Relaxed structures: TaNb2N3

In TaNb2N3, every N atom was replaced by C or P. Each began in the structure of TaNb2N3, and the atoms and the lattice relaxed within its symmetry.

TaNb2N3 (P3m1), unstable to distortion according to a learned potential, relaxed in PBEsol (VASP):
{"group": "P3m1", "cell": {"a": 3.143, "c": 18.007}, "sites": [["N", "1b", "1/3", "2/3", 0.1186], ["N", "1b", "1/3", "2/3", 0.452], ["N", "1b", "1/3", "2/3", 0.7845], ["N", "1c", "2/3", "1/3", 0.2859], ["N", "1c", "2/3", "1/3", 0.6193], ["N", "1c", "2/3", "1/3", 0.953], ["Nb", "1b", "1/3", "2/3", 0.3427], ["Nb", "1c", "2/3", "1/3", 0.1767], ["Nb", "1c", "2/3", "1/3", 0.509], ["Nb", "1c", "2/3", "1/3", 0.843], ["Ta", "1b", "1/3", "2/3", 0.0096], ["Ta", "1b", "1/3", "2/3", 0.6757]]}

TaNb2C3 (P-6m2), relaxed in PBEsol (VASP):
{"group": "P-6m2", "cell": {"a": 3.687, "c": 13.165}, "sites": [["C", "1b", 0, 0, 0.5], ["C", "1c", "1/3", "2/3", 0], ["C", "2g", 0, 0, 0.1672], ["C", "2h", "1/3", "2/3", 0.3333], ["Nb", "1a", 0, 0, 0], ["Nb", "1d", "1/3", "2/3", 0.5], ["Nb", "2h", "1/3", "2/3", 0.1665], ["Ta", "2g", 0, 0, 0.3336]]}

TaNb2C3 (P3m1), held on the lattice of TaNb2N3, relaxed in PBEsol (VASP):
{"group": "P3m1", "cell": {"a": 3.143, "c": 18.007}, "sites": [["C", "1b", "1/3", "2/3", 0.1217], ["C", "1b", "1/3", "2/3", 0.455], ["C", "1b", "1/3", "2/3", 0.7882], ["C", "1c", "2/3", "1/3", 0.2883], ["C", "1c", "2/3", "1/3", 0.622], ["C", "1c", "2/3", "1/3", 0.9554], ["Nb", "1b", "1/3", "2/3", 0.34], ["Nb", "1c", "2/3", "1/3", 0.1738], ["Nb", "1c", "2/3", "1/3", 0.5063], ["Nb", "1c", "2/3", "1/3", 0.84], ["Ta", "1b", "1/3", "2/3", 0.0065], ["Ta", "1b", "1/3", "2/3", 0.673]]}
